Relaxed structures: Ru2NiAl2

In Ru2NiAl2, a fraction x of the Ni atoms was replaced by Pd. Every composition used one cell of 10 atoms with 2 of these sites, and the atoms and the lattice relaxed.

Ru2NiAl2 (started in I4mm), relaxed in BEEF-vdW (VASP):
{"group": "Fmm2", "cell": {"a": 4.215, "b": 4.216, "c": 14.844}, "sites": [["Al", "4a", 0, 0, 0.7979], ["Al", "4a", 0, 0, 0.9982], ["Ni", "4a", 0, 0, 0.2054], ["Ru", "4a", 0, 0, 0.3973], ["Ru", "4a", 0, 0, 0.6012]]}

Ru2NiAl2 (I4mm), relaxed in AM05 (VASP):
{"group": "I4mm", "cell": {"a": 2.94, "c": 14.652}, "sites": [["Al", "2a", 0, 0, 0.0013], ["Al", "2a", 0, 0, 0.2029], ["Ni", "2a", 0, 0, 0.7954], ["Ru", "2a", 0, 0, 0.3975], ["Ru", "2a", 0, 0, 0.6028]]}

Ru2NiAl2 (I4mm), relaxed in r2SCAN+rVV10 (our DFT code):
{"group": "I4mm", "cell": {"a": 2.948, "c": 14.611}, "sites": [["Al", "2a", 0, 0, 0.0018], ["Al", "2a", 0, 0, 0.2022], ["Ni", "2a", 0, 0, 0.7955], ["Ru", "2a", 0, 0, 0.3977], ["Ru", "2a", 0, 0, 0.6028]]}

Ru2NiAl2 (started in I4mm), relaxed in HISS (our DFT code):
{"group": "Fmm2", "cell": {"a": 4.177, "b": 4.178, "c": 14.391}, "sites": [["Al", "4a", 0, 0, 0.7997], ["Al", "4a", 0, 0, 0.9974], ["Ni", "4a", 0, 0, 0.2032], ["Ru", "4a", 0, 0, 0.3971], ["Ru", "4a", 0, 0, 0.6026]]}

Ru2NiAl2 (started in I4mm), relaxed in HSE06 (our DFT code):
{"group": "Fmm2", "cell": {"a": 4.197, "b": 4.198, "c": 14.416}, "sites": [["Al", "4a", 0, 0, 0.7992], ["Al", "4a", 0, 0, 0.9976], ["Ni", "4a", 0, 0, 0.2028], ["Ru", "4a", 0, 0, 0.3974], ["Ru", "4a", 0, 0, 0.6029]]}

Ru4NiPdAl4 (Amm2), relaxed in BEEF-vdW (VASP):
{"group": "Amm2", "cell": {"a": 4.219, "b": 4.218, "c": 15.398}, "sites": [["Al", "2a", 0, 0, 0.0038], ["Al", "2a", 0, 0, 0.1965], ["Al", "2b", 0.5, 0, 0.5036], ["Al", "2b", 0.5, 0, 0.6965], ["Ni", "2b", 0.5, 0, 0.2951], ["Pd", "2a", 0, 0, 0.7904], ["Ru", "2a", 0, 0, 0.4062], ["Ru", "2a", 0, 0, 0.5999], ["Ru", "2b", 0.5, 0, 0.1018], ["Ru", "2b", 0.5, 0, 0.9062]]}

Ru4NiPdAl4 (Amm2), relaxed in AM05 (VASP):
{"group": "Amm2", "cell": {"a": 4.162, "b": 4.163, "c": 15.144}, "sites": [["Al", "2a", 0, 0, 0.8023], ["Al", "2a", 0, 0, 0.9968], ["Al", "2b", 0.5, 0, 0.3023], ["Al", "2b", 0.5, 0, 0.497], ["Ni", "2b", 0.5, 0, 0.7038], ["Pd", "2a", 0, 0, 0.2086], ["Ru", "2a", 0, 0, 0.3999], ["Ru", "2a", 0, 0, 0.5954], ["Ru", "2b", 0.5, 0, 0.0955], ["Ru", "2b", 0.5, 0, 0.8984]]}

Ru4NiPdAl4 (Amm2), relaxed in r2SCAN+rVV10 (our DFT code):
{"group": "Amm2", "cell": {"a": 4.175, "b": 4.176, "c": 15.11}, "sites": [["Al", "2a", 0, 0, 0.803], ["Al", "2a", 0, 0, 0.9964], ["Al", "2b", 0.5, 0, 0.303], ["Al", "2b", 0.5, 0, 0.4966], ["Ni", "2b", 0.5, 0, 0.7037], ["Pd", "2a", 0, 0, 0.2091], ["Ru", "2a", 0, 0, 0.3999], ["Ru", "2a", 0, 0, 0.5951], ["Ru", "2b", 0.5, 0, 0.0951], ["Ru", "2b", 0.5, 0, 0.8981]]}

Ru4NiPdAl4 (Amm2), relaxed in HISS (our DFT code):
{"group": "Amm2", "cell": {"a": 4.175, "b": 4.173, "c": 14.986}, "sites": [["Al", "2a", 0, 0, 0.004], ["Al", "2a", 0, 0, 0.1948], ["Al", "2b", 0.5, 0, 0.5033], ["Al", "2b", 0.5, 0, 0.6947], ["Ni", "2b", 0.5, 0, 0.2945], ["Pd", "2a", 0, 0, 0.7917], ["Ru", "2a", 0, 0, 0.4063], ["Ru", "2a", 0, 0, 0.6008], ["Ru", "2b", 0.5, 0, 0.1032], ["Ru", "2b", 0.5, 0, 0.9067]]}

Ru4NiPdAl4 (Amm2), relaxed in HSE06 (our DFT code):
{"group": "Amm2", "cell": {"a": 4.192, "b": 4.191, "c": 14.982}, "sites": [["Al", "2a", 0, 0, 0.0038], ["Al", "2a", 0, 0, 0.1956], ["Al", "2b", 0.5, 0, 0.5034], ["Al", "2b", 0.5, 0, 0.6956], ["Ni", "2b", 0.5, 0, 0.2959], ["Pd", "2a", 0, 0, 0.7914], ["Ru", "2a", 0, 0, 0.4056], ["Ru", "2a", 0, 0, 0.6002], ["Ru", "2b", 0.5, 0, 0.1026], ["Ru", "2b", 0.5, 0, 0.9059]]}

Ru2PdAl2 (Fmm2), relaxed in r2SCAN (our DFT code):
{"group": "Fmm2", "cell": {"a": 4.188, "b": 4.189, "c": 15.596}, "sites": [["Al", "4a", 0, 0, 0.0054], ["Al", "4a", 0, 0, 0.1925], ["Pd", "4a", 0, 0, 0.7912], ["Ru", "4a", 0, 0, 0.4109], ["Ru", "4a", 0, 0, 0.6]]}

Ru2PdAl2 (Fmm2), relaxed in PBEsol (our DFT code):
{"group": "Fmm2", "cell": {"a": 4.169, "b": 4.17, "c": 15.577}, "sites": [["Al", "4a", 0, 0, 0.0049], ["Al", "4a", 0, 0, 0.1934], ["Pd", "4a", 0, 0, 0.7916], ["Ru", "4a", 0, 0, 0.4102], ["Ru", "4a", 0, 0, 0.5999]]}

Ru2PdAl2 (Fmm2), relaxed in BEEF-vdW (VASP):
{"group": "Fmm2", "cell": {"a": 4.226, "b": 4.228, "c": 15.825}, "sites": [["Al", "4a", 0, 0, 0.0054], ["Al", "4a", 0, 0, 0.1922], ["Pd", "4a", 0, 0, 0.7908], ["Ru", "4a", 0, 0, 0.4117], ["Ru", "4a", 0, 0, 0.5999]]}

Ru2PdAl2 (started in Fmm2), relaxed in AM05 (VASP):
{"group": "I4mm", "cell": {"a": 2.946, "c": 15.554}, "sites": [["Al", "2a", 0, 0, 0.8063], ["Al", "2a", 0, 0, 0.9953], ["Pd", "2a", 0, 0, 0.2081], ["Ru", "2a", 0, 0, 0.4001], ["Ru", "2a", 0, 0, 0.5901]]}

Ru2PdAl2 (Fmm2), relaxed in r2SCAN+rVV10 (our DFT code):
{"group": "Fmm2", "cell": {"a": 4.177, "b": 4.178, "c": 15.553}, "sites": [["Al", "4a", 0, 0, 0.0053], ["Al", "4a", 0, 0, 0.1927], ["Pd", "4a", 0, 0, 0.7913], ["Ru", "4a", 0, 0, 0.4107], ["Ru", "4a", 0, 0, 0.6]]}

Ru2PdAl2 (Fmm2), relaxed in HSE06 (our DFT code):
{"group": "Fmm2", "cell": {"a": 4.189, "b": 4.191, "c": 15.462}, "sites": [["Al", "4a", 0, 0, 0.0054], ["Al", "4a", 0, 0, 0.1911], ["Pd", "4a", 0, 0, 0.7913], ["Ru", "4a", 0, 0, 0.4115], ["Ru", "4a", 0, 0, 0.6007]]}
